Relaxed structures: CaCrO4

In CaCrO4, every Ca atom was replaced by Mg or Sr. Each began in the structure of CaCrO4, and the atoms and the lattice relaxed within its symmetry.

CaCrO4 (I41/amd), relaxed in r2SCAN (VASP):
{"group": "I4_1/amd", "origin": 2, "cell": {"a": 7.26, "c": 6.279}, "sites": [["Ca", "4b", 0, 0.25, 0.375], ["Cr", "4a", 0, 0.25, 0.875], ["O", "16h", 0, 0.0695, 0.7142]]}

MgCrO4 (I41/amd), relaxed in r2SCAN (VASP):
{"group": "I4_1/amd", "origin": 2, "cell": {"a": 6.638, "c": 6.129}, "sites": [["Cr", "4a", 0, 0.25, 0.875], ["Mg", "4b", 0, 0.25, 0.375], ["O", "16h", 0, 0.052, 0.7111]]}

SrCrO4 (I41/amd), relaxed in r2SCAN (VASP):
{"group": "I4_1/amd", "origin": 2, "cell": {"a": 7.559, "c": 6.543}, "sites": [["Cr", "4a", 0, 0.25, 0.875], ["O", "16h", 0, 0.0759, 0.7214], ["Sr", "4b", 0, 0.25, 0.375]]}

SrCrO4 (I41/amd), held on the lattice of CaCrO4, relaxed in r2SCAN (VASP):
{"group": "I4_1/amd", "origin": 2, "cell": {"a": 7.26, "c": 6.279}, "sites": [["Cr", "4a", 0, 0.25, 0.875], ["O", "16h", 0, 0.07, 0.7176], ["Sr", "4b", 0, 0.25, 0.375]]}
